Monoclinic ScInNb2O8 from first principles

This crystal was derived from InNbO4 (P2/c) by rearranging the Nb and In atoms into a pattern of space group P21212, then making a 2 + 2 superlattice of In and Sc (010) planes.

Structure relaxed by HSE06 in our DFT code. Relaxed separately: r2SCAN (our DFT code) and the machine-learned potential SevenNet-0.

Computing times, on virtual CPUs of a shared AMD EPYC server
Method | k-points | One run
HSE06 (our DFT code) | 5×4×2 | 2.5 min on 2 CPUs
r2SCAN (our DFT code) | 5×4×2 | 89 s on 1 CPU
mTASK (VASP) | 5×4×2 | not given
HSEsol (VASP) | 3×2×1 | not given
SevenNet-0 | n/a | under 1 s on 1 CPU
One run is the wall time to compute the 24-atom cell from scratch, at fixed geometry with those k-points, plus any analysis of its bands, orbitals and charges, which differs between methods.

The crystal is monoclinic, P21 (No. 4), with a = 5.786 Å, b = 4.755 Å, c = 10.336 Å, β = 90.0°. Its sites are O 2a (0.351, 0.283, 0.5448), 2a (0.343, 0.288, 0.0451), 2a (0.879, 0.247, 0.0353), 2a (0.120, 0.732, 0.4643), 2a (0.650, 0.221, 0.2981), 2a (0.346, 0.712, 0.2090), 2a (0.119, 0.264, 0.7839), 2a (0.121, 0.264, 0.2867); Nb 2a (0.086, 0.490, 0.1292), 2a (0.104, 0.498, 0.6220); Sc 2a (0.581, 0.002, 0.6270); In 2a (0.571, 0.000, 0.1248).

Property | HSE06 | r2SCAN | SevenNet-0
Band gap (eV) | 4.00 | 2.86 | n/a
Formation energy (eV/atom) | −2.706 | −2.868 | −2.574
Volume per atom (Å³) | 11.85 | 11.93 | 12.36
Bulk modulus (GPa) | n/a | n/a | 149
Shear modulus (GPa) | n/a | n/a | 53
Debye temperature from elasticity (K) | n/a | n/a | 457

In HSE06 the gap is nearly direct in this ordered cell. mBJ in the program VASP has no result, as it failed a test of convergence.

At 0 K, PBEsol in our DFT code finds no imaginary vibration at the zone centre, though SevenNet-0 finds it unstable, with imaginary vibration in a supercell of 48 atoms (down to 26i cm⁻¹).